Crystal record: YCuZn (Imm2)

YCuZn was built from CeCuZn (Imm2; itself made from CeCu2 by substitution) by replacing Ce by Y.

The geometry is from PBE (VASP, 500 eV cutoff) under symmetry constraints. Values from the machine-learned potential PET-OMat-S follow a separate relaxation.

Computing times, on virtual CPUs of a shared server
Method | k-points | One run
PBE (VASP) | 9×9×9 | 60 s on 8 CPUs
PET-OMat-S | n/a | under 1 s on 1 CPU
One run is the wall time to compute the 6-atom cell from scratch, at fixed geometry with those k-points, plus any analysis of its bands, orbitals and charges, which differs between methods.

The density of states is a broadened average over interpolated bands, and can be 20% or more from the value at the Fermi level itself.

The crystal is orthorhombic (Imm2). Its primitive cell in JSON:
{"lattice_angstrom": [[-2.1952, 3.7005, -3.5251], [2.1952, 3.7005, 3.5251], [2.1952, -3.7005, -3.5251]], "species": ["Cu", "Cu", "Zn", "Zn", "Y", "Y"], "fractional": [[0.465, 0.666, 0.799], [0.8669, 0.666, 0.201], [0.0336, 0.3341, 0.6995], [0.6346, 0.3341, 0.3005], [0.4591, 0.9591, 0.5], [0.0408, 0.0408, 0.0]]}

Formation energy (eV/atom): PBE gives −0.331, PET-OMat-S gives −0.343
Volume per atom (Å³): PBE gives 19.09, PET-OMat-S gives 18.95
Bulk modulus (GPa): PET-OMat-S gives 69
Density of states at E_F (states/eV per atom): PBE gives 0.81

It has no band gap in PBE.

At 0 K, PET-OMat-S finds no imaginary vibration in a supercell of 48 atoms.